Relaxed structures: Y3Pd4

In Y3Pd4, every Pd atom was replaced by Ag, Pt or Au. Each began in the structure of Y3Pd4, and the atoms and the lattice relaxed within its symmetry.

Y3Ag4 (R-3), relaxed in PBEsol:
{"group": "R-3", "cell": {"a": 13.416, "c": 5.991}, "sites": [["Ag", "3a", 0, 0, 0], ["Ag", "3b", 0, 0, 0.5], ["Ag", "18f", 0.0556, 0.7846, 0.7073], ["Y", "18f", 0.0441, 0.827, 0.2192]]}

Y3Pt4 (R-3), relaxed in PBEsol:
{"group": "R-3", "cell": {"a": 13.063, "c": 5.661}, "sites": [["Pt", "3a", 0, 0, 0], ["Pt", "3b", 0, 0, 0.5], ["Pt", "18f", 0.0536, 0.781, 0.7215], ["Y", "18f", 0.0427, 0.8324, 0.2377]]}

Y3Au4 (R-3), relaxed in r2SCAN:
{"group": "R-3", "cell": {"a": 13.42, "c": 6.016}, "sites": [["Au", "3a", 0, 0, 0], ["Au", "3b", 0, 0, 0.5], ["Au", "18f", 0.0554, 0.7823, 0.7088], ["Y", "18f", 0.0427, 0.8291, 0.2271]]}

Y3Au4 (R-3), relaxed in PBEsol:
{"group": "R-3", "cell": {"a": 13.302, "c": 5.937}, "sites": [["Au", "3a", 0, 0, 0], ["Au", "3b", 0, 0, 0.5], ["Au", "18f", 0.0553, 0.7825, 0.7101], ["Y", "18f", 0.0434, 0.8292, 0.2265]]}

Y3Au4 (R-3), held on the lattice of Y3Pd4, relaxed in r2SCAN:
{"group": "R-3", "cell": {"a": 13.201, "c": 5.726}, "sites": [["Au", "3a", 0, 0, 0], ["Au", "3b", 0, 0, 0.5], ["Au", "18f", 0.0547, 0.7832, 0.7125], ["Y", "18f", 0.0441, 0.8294, 0.2264]]}

Y3Au4 (R-3), held on the lattice of Y3Pd4, relaxed in PBEsol:
{"group": "R-3", "cell": {"a": 13.065, "c": 5.668}, "sites": [["Au", "3a", 0, 0, 0], ["Au", "3b", 0, 0, 0.5], ["Au", "18f", 0.0547, 0.7835, 0.7127], ["Y", "18f", 0.0446, 0.8295, 0.2259]]}
